Relaxed structures: Ga7NAs6

In Ga7NAs6, one Ga atom in 14 (site 2 of 4) was replaced by Al or In. All runs used one cell of 28 atoms, in which the atoms and the lattice relaxed.

Al substituting for Ga (site 2 of 4) in Ga7NAs6 (I-4m2), 1 in 14, relaxed in r2SCAN (VASP):
28
Lattice="3.9034 3.9034 0 3.9038 -3.9038 0 -1.9517 -1.9517 -19.125" pbc="T T T"
As -0.002 -1.952 -17.678
As 3.906 -1.952 -17.678
Ga 1.952 -1.952 -16.227
Al 1.952 1.952 -16.229
As 1.952 -3.907 -14.779
As 1.952 0.003 -14.779
Ga 0 0 -13.327
Ga 3.904 0 -13.327
As -0.001 -1.952 -11.895
As 3.905 -1.952 -11.895
Ga 1.952 -1.952 -10.462
Ga 1.952 1.952 -10.46
N 1.952 -3.904 -9.561
N 1.952 0 -9.561
Ga 0 0 -8.661
Ga 3.904 0 -8.661
As 3.904 -1.952 -7.227
As 3.903 1.952 -7.227
Ga 1.952 -1.952 -5.795
Ga 1.952 1.952 -5.795
As 1.952 0 -4.346
As 5.855 0 -4.346
Ga 0 0 -2.901
Ga 3.904 0 -2.898
As 3.904 -1.954 -1.452
As 3.903 1.953 -1.452
Ga 1.952 -1.952 -0.004
Ga 1.952 1.952 -0.004

Al substituting for Ga (site 2 of 4) in Ga7NAs6 (I-4m2), 1 in 14, relaxed in PBEsol (VASP):
28
Lattice="3.9007 3.9008 0 3.9001 -3.9002 0 -1.9503 -1.9504 -19.0908" pbc="T T T"
As 0 -1.95 -17.648
As 3.9 -1.95 -17.648
Ga 1.95 -1.95 -16.195
Al 1.95 1.95 -16.194
As 1.95 -3.899 -14.742
As 1.95 -0.001 -14.742
Ga 0 0 -13.292
Ga 3.9 0 -13.292
As -0.002 -1.95 -11.862
As 3.902 -1.95 -11.862
Ga 1.95 -1.95 -10.428
Ga 1.95 1.95 -10.425
N 1.95 -3.9 -9.543
N 1.95 0 -9.543
Ga 0 0 -8.66
Ga 3.9 0 -8.66
As 3.9 -1.95 -7.224
As 3.9 1.951 -7.224
Ga 1.95 -1.95 -5.794
Ga 1.95 1.95 -5.794
As 1.951 0 -4.345
As 5.849 0.001 -4.345
Ga 0 0 -2.902
Ga 3.9 0 -2.897
As 3.9 -1.952 -1.453
As 3.9 1.953 -1.453
Ga 1.95 -1.95 -0.006
Ga 1.95 1.95 -0.006

In substituting for Ga (site 2 of 4) in Ga7NAs6 (I-4m2), 1 in 14, relaxed in r2SCAN (VASP):
28
Lattice="3.9251 3.9249 0 3.9244 -3.9243 0 -1.9625 -1.9625 -19.2387" pbc="T T T"
As 0.092 -1.962 -17.879
As 3.833 -1.962 -17.879
Ga 1.962 -1.962 -16.322
In 1.963 1.962 -16.328
As 1.962 -3.837 -14.772
As 1.962 -0.088 -14.772
Ga 0 0 -13.336
Ga 3.925 0 -13.336
As -0.015 -1.962 -11.908
As 3.939 -1.962 -11.908
Ga 1.962 -1.962 -10.49
Ga 1.963 1.962 -10.471
N 1.963 -0.005 -9.587
N 5.886 0.006 -9.587
Ga 0 0 -8.696
Ga 3.925 0 -8.694
As 3.927 -1.964 -7.269
As 3.923 1.965 -7.269
Ga 1.962 -1.962 -5.846
Ga 1.963 1.962 -5.842
As 1.972 -0.001 -4.401
As 5.877 0.001 -4.401
Ga 0 0 -2.982
Ga 3.925 0 -2.939
As 3.925 -1.984 -1.519
As 3.925 1.985 -1.519
Ga 1.962 -1.962 -0.075
Ga 1.963 1.962 -0.075

In substituting for Ga (site 2 of 4) in Ga7NAs6 (I-4m2), 1 in 14, relaxed in PBEsol (VASP):
28
Lattice="3.9205 3.9211 0 3.9202 -3.9207 0 -1.9603 -1.9605 -19.1973" pbc="T T T"
As 0.092 -1.961 -17.836
As 3.829 -1.96 -17.836
Ga 1.96 -1.96 -16.282
In 1.96 1.961 -16.287
As 1.96 -3.833 -14.734
As 1.96 -0.088 -14.734
Ga 0 0 -13.299
Ga 3.92 0 -13.298
As -0.016 -1.96 -11.873
As 3.936 -1.961 -11.873
Ga 1.96 -1.96 -10.454
Ga 1.96 1.961 -10.432
N 1.961 -0.006 -9.568
N 5.88 0.006 -9.568
Ga 0 0 -8.695
Ga 3.92 0 -8.692
As 3.923 -1.963 -7.265
As 3.918 1.963 -7.265
Ga 1.96 -1.96 -5.843
Ga 1.96 1.961 -5.838
As 1.971 -0.001 -4.398
As 5.869 0.001 -4.398
Ga 0 0 -2.981
Ga 3.92 0 -2.935
As 3.921 -1.983 -1.517
As 3.92 1.984 -1.517
Ga 1.96 -1.96 -0.073
Ga 1.96 1.961 -0.073
